Computed properties of Cu7Co (I4/mmm)

This crystal was derived from Mn7Fe (Fm-3m) by replacing Mn by Cu, then replacing Fe by Co.

We optimised the atoms and lattice with plane-wave PBEsol in GPAW, keeping the symmetry. We then ran r2SCAN (GPAW) and BEEF-vdW (VASP) on the result. For comparison we relaxed it with the machine-learned potential PET-OMat-S.

Computing times, on virtual CPUs of a shared Intel Xeon server
Method | k-points | One run
PBEsol (GPAW) | 7×7×5 | 6 min on 8 CPUs
BEEF-vdW (VASP) | 7×7×5 | not given
r2SCAN (GPAW) | 7×7×5 | 11 min on 8 CPUs
PET-OMat-S | n/a | under 1 s on 1 CPU
PBEsol+DMFT (w2dynamics) | 10×10×10 | not given
One run is the wall time to compute the 16-atom cell from scratch, at fixed geometry with those k-points, plus any analysis of its bands, orbitals and charges, which differs between methods. DMFT's k-points and times are for primitive cells, which can have fewer atoms, and one run covers its bands and all the iterations of its loop.

To within 0.02 Å, the relaxed crystal has the higher symmetry Fm-3m. In a test of crystals so near a higher symmetry, about one in twenty had stopped over 1 meV per atom short of its minimum. BEEF-vdW is a GGA with nonlocal correlation for dispersion forces, fitted with surface chemistry in mind. The density of states is a broadened average over interpolated bands, and can be 20% or more from the value at the Fermi level itself. Bulk Cu7Co was computed with one antiparallel order, which can lower its symmetry. At its relaxed geometry under PBEsol, the parallel order ends about 30 meV per magnetic atom higher, and no other order was tried.

The crystal is tetragonal, I4/mmm (No. 139), with a = 5.034 Å, c = 7.125 Å. Its sites are Cu 2a (0, 0, 0), 4c (0, 1/2, 0), 8f (1/4, 1/4, 1/4); Co 2b (0, 0, 1/2).

Formation energy (eV/atom): PBEsol gives 0.088, PET-OMat-S gives 0.084
Volume per atom (Å³): PBEsol gives 11.28, PET-OMat-S gives 11.66
Bulk modulus (GPa): PET-OMat-S gives 147
Density of states within 0.4 eV of E_F (states/eV per atom): PBEsol gives 0.68, r2SCAN gives 0.36, BEEF-vdW gives 0.60

It has no band gap in PBEsol, and the states at the Fermi level are mainly Co d and Cu d. Dynamical mean-field theory (PBEsol+DMFT in w2dynamics; U = 7.3 eV and J = 0.88 eV on Co d) describes the paramagnet at 600 K. Such results depend on U and J. The paramagnet is a metal whose quasiparticles are damped, so its mass enhancement is rough. It has a mass enhancement of 3.0 and unscreened d moments of up to 1.2 μB.

At 0 K, PET-OMat-S finds no imaginary vibration in a supercell of 64 atoms. In PBEsol it is unstable against its elements.